LaFe9Ga4C (I4/mcm)

The starting structure is Materials Project mp-1211902.

VASP relaxed the atoms and the lattice in PBE, with PBE PAW potentials (C, Fe_pv, Ga_d, La), a 520 eV cutoff, Gaussian smearing of 0.1 eV and 4×4×4 k-points along the computed cell's own vectors. The spins are collinear and spin–orbit coupling is left out, so no moment has an orbital part. An atom's moment is the part within a sphere round it, so the atoms' moments needn't add up to the cell's. In a test, such moments on V to Ni lay typically 0.2 to 0.4 μB from measured ordered moments.

Computing times, on virtual CPUs of a shared Intel Xeon server
Method | k-points | Work | Runs | Total CPU time
PBE (VASP) | 4×4×4 | 1 cell of 30 atoms, relaxed | 2 | 3.4 h
A total includes any relaxation, mostly from another method's geometry, and further runs for band edges, spin states, other properties or references, whose cells and meshes can differ.

The PBE formation energy is against the pure elements, each relaxed by the same method, and has no fitted corrections. In a test on known compounds, such values lay typically 0.05 eV per atom from measured enthalpies, and over 0.18 in one case of ten. It doesn't show whether the crystal is stable against other compounds.

Net spin moment of the 30-atom cell: PBE gives 31.56 μB
Formation energy: PBE gives −0.225 eV/atom
Volume: PBE gives 13.53 Å³ per atom

In PBE the state given has parallel spins, and no gap or one of under 0.1 eV. Its spins started with sizes of 3 μB on Fe. The crystal was relaxed from a start with parallel spins. No other order was tried, so the true one is left open. The relaxation kept the symmetry of the atoms and their starting spins. Any distortions of under 0.02 Å were then averaged out.

The crystal is tetragonal (I4/mcm). Its 30-atom cell in JSON:
{"lattice_angstrom": [[-4.1771, 4.1771, 5.817], [4.1771, -4.1771, 5.817], [4.1771, 4.1771, -5.817]], "species": ["C", "C", "Fe", "Fe", "Fe", "Fe", "Fe", "Fe", "Fe", "Fe", "Fe", "Fe", "Fe", "Fe", "Fe", "Fe", "Fe", "Fe", "Fe", "Fe", "Ga", "Ga", "Ga", "Ga", "Ga", "Ga", "Ga", "Ga", "La", "La"], "fractional": [[0.5, 0.5, 0.0], [0.0, 0.0, 0.0], [0.7121, 0.5647, 0.2768], [0.2879, 0.4353, 0.7232], [0.5647, 0.2879, 0.8526], [0.2121, 0.9353, 0.1474], [0.4353, 0.7121, 0.1474], [0.7879, 0.0647, 0.8526], [0.0647, 0.2121, 0.2768], [0.9353, 0.7879, 0.7232], [0.7818, 0.2818, 0.7155], [0.2182, 0.7182, 0.2845], [0.5663, 0.0663, 0.2845], [0.2818, 0.5663, 0.5], [0.9337, 0.2182, 0.5], [0.4337, 0.9337, 0.7155], [0.7182, 0.4337, 0.5], [0.0663, 0.7818, 0.5], [0.0, 0.5, 0.5], [0.5, 0.0, 0.5], [0.3066, 0.8066, 0.8669], [0.6934, 0.1934, 0.1331], [0.9396, 0.4396, 0.1331], [0.8066, 0.9396, 0.5], [0.5604, 0.6934, 0.5], [0.0604, 0.5604, 0.8669], [0.1934, 0.0604, 0.5], [0.4396, 0.3066, 0.5], [0.75, 0.75, 0.0], [0.25, 0.25, 0.0]]}

Spin moments in μB, in the same order of atoms:
PBE: −0.14 −0.14 1.56 1.56 1.56 1.56 1.56 1.56 1.56 1.56 2.23 2.23 2.23 2.23 2.23 2.23 2.23 2.23 1.78 1.78 −0.10 −0.10 −0.10 −0.10 −0.10 −0.10 −0.10 −0.10 −0.16 −0.16